Computed properties of Re2Se3Te (P3m1)

Re2Se3Te was modelled from Mo2Se3Te (P3m1; itself made from MoSe2 by substitution) by replacing Mo by Re.

How was it computed?
GPAW relaxed the cell in PBE+D3(BJ), with GPAW's PBE PAW data sets, plane waves to 550 eV, Gaussian smearing of 0.1 eV, D3(BJ) dispersion. That geometry also served for r2SCAN+rVV10 (VASP). A copy was also relaxed with PBE+rVV10L (VASP).

Computing times, on virtual CPUs of a shared server
Method | k-points | One run
PBE+D3(BJ) (GPAW) | 13×13×3 | 2.3 min on 4 CPUs
PBE+rVV10L (VASP) | 13×13×3 | not given
r2SCAN+rVV10 (VASP) | 13×13×3 | not given
One run is the wall time to compute the 6-atom cell from scratch, at fixed geometry with those k-points, plus any analysis of its bands, orbitals and charges, which differs between methods.

A machine-learned potential finds that this structure, once disturbed, distorts and gains at least 76 meV per atom. The density of states is a broadened average over interpolated bands, and can be 20% or more from the value at the Fermi level itself. The spins were started parallel, and another order may lie lower.

What does the calculation predict?
Method | Formation energy (eV/atom) | Spin moment per atom (μB) | Volume per atom (Å³) | Density of states at E_F (states/eV per atom)
PBE+D3(BJ) | −0.017 | 0.05 | 20.29 | 0.82
r2SCAN+rVV10 | n/a | 0.10 | n/a | 0.66
PBE+rVV10L | −0.003 | 0.08 | 21.60 | 0.77

It has no band gap in PBE+D3(BJ), and the states at the Fermi level are mainly Re d.

Where are the atoms?
The crystal is trigonal (P3m1). Its primitive cell in fractional coordinates:
a, b, c = 3.307, 3.307, 12.854 Å; α, β, γ = 90°, 90°, 120°
Se 0.6667 0.3333 0.8812
Se 0.6667 0.3333 0.6255
Se 0 0 0.1119
Re 0 0 0.7542
Re 0.6667 0.3333 0.2365
Te 0 0 0.3906